CsRbCo2F8 (P4/nmm)

The starting structure is that of CsMnF4 (P4/n), with Mn replaced by Co, and the Cs on one of its sites replaced by Rb.

VASP relaxed the atoms and the lattice in PBE+U, with PBE PAW potentials (F, Co, Rb_sv, Cs_sv), a 520 eV cutoff, Gaussian smearing of 0.05 eV, U = 3.32 eV on Co d and 3×3×4 k-points along the computed cell's own vectors. r2SCAN was run once at that geometry, with no U, from the same starting spins. The spins are collinear and spin–orbit coupling is left out, so no moment has an orbital part. An atom's moment is the part within a sphere round it, so the atoms' moments needn't add up to the cell's. In a test, such moments on V to Ni lay typically 0.2 to 0.4 μB from measured ordered moments. In a test, a search of spin orders like the one below ended with antiparallel spins for three in four known antiferromagnets, and with parallel ones for seven in eight ferromagnets.

Computing times, on virtual CPUs of a shared Intel Xeon server
Method | k-points | Work | Runs | Total CPU time
PBE+U (VASP) | 3×3×4 | 1 cell of 24 atoms, relaxed | 12 | 8.3 h
r2SCAN (VASP) | 3×3×4 | 1 cell of 24 atoms, fixed geometry | 1 | 83 min
A total includes any relaxation, mostly from another method's geometry, and further runs for band edges, spin states, other properties or references, whose cells and meshes can differ.

A machine-learned potential finds that the relaxed structure, once disturbed, distorts and gains about 12 meV per atom or more. The PBE+U formation energy is against the pure elements, each relaxed by the same method but with no U on Co. It includes the fitted corrections of Wang et al. (2021) that the Materials Project uses: −0.462 eV for each F and −1.638 eV for each Co. In a test on known compounds, such values lay typically 0.05 eV per atom from measured enthalpies, and over 0.18 in one case of ten. It doesn't show whether the crystal is stable against other compounds.

The crystal is tetragonal (P4/nmm). Its 24-atom cell in JSON:
{"lattice_angstrom": [[7.8802, 0.0, 0.0], [0.0, 7.8802, 0.0], [0.0, 0.0, 6.3549]], "species": ["F", "F", "F", "F", "F", "F", "F", "F", "F", "F", "F", "F", "F", "F", "F", "F", "Co", "Co", "Co", "Co", "Rb", "Rb", "Cs", "Cs"], "fractional": [[0.5, 0.7466, 0.9497], [0.7205, 0.7795, 0.2836], [0.0, 0.2466, 0.0503], [0.7795, 0.2795, 0.7164], [0.7534, 0.0, 0.9497], [0.2795, 0.2205, 0.2836], [0.7205, 0.2205, 0.2836], [0.0, 0.7534, 0.0503], [0.5, 0.2534, 0.9497], [0.2466, 0.0, 0.9497], [0.7795, 0.7205, 0.7164], [0.2205, 0.7205, 0.7164], [0.2795, 0.7795, 0.2836], [0.7466, 0.5, 0.0503], [0.2534, 0.5, 0.0503], [0.2205, 0.2795, 0.7164], [0.75, 0.25, 0.0], [0.25, 0.75, 0.0], [0.25, 0.25, 0.0], [0.75, 0.75, 0.0], [0.5, 0.5, 0.5], [0.0, 0.0, 0.5], [0.5, 0.0, 0.5644], [0.0, 0.5, 0.4356]]}

Spin moments in μB, in the same order of atoms:
PBE+U: 0.00 −0.17 0.00 0.17 0.00 −0.17 0.17 0.00 0.00 0.00 −0.17 0.17 0.17 0.00 0.00 −0.17 3.22 3.22 −3.22 −3.22 0.00 0.00 0.00 0.00
r2SCAN: 0.00 −0.18 0.00 0.18 0.00 −0.18 0.18 0.00 0.00 0.00 −0.18 0.18 0.18 0.00 0.00 −0.18 3.19 3.19 −3.19 −3.19 0.00 0.00 0.00 0.00

Net spin moment of the 24-atom cell: PBE+U gives 0.00 μB, r2SCAN gives 0.00 μB
Formation energy: PBE+U gives −2.568 eV/atom
Volume: PBE+U gives 16.44 Å³ per atom

In PBE+U the state given has antiparallel spins that cancel, and a gap at the computed k-points. Its spins started with sizes of 4 μB on Co. The crystal was first relaxed from a start with parallel spins, and two other patterns of signs were then tried at that geometry. The lower lay 112 meV per atom of Co below the first state, so it was relaxed in its turn and is the one given. The first had parallel spins, with a net moment of 16.00 μB for this cell. An order that wasn't tried may lie lower. The same was done from low starting moments on Co, which ended 155 meV per atom higher, with no moment on Co. The relaxation kept the symmetry of the atoms and their starting spins. Any distortions of under 0.02 Å were then averaged out. The crystal started in the space group P4/n and ended in P4/nmm. That change may belong to this one state at 0 K, and need not be seen in a sample.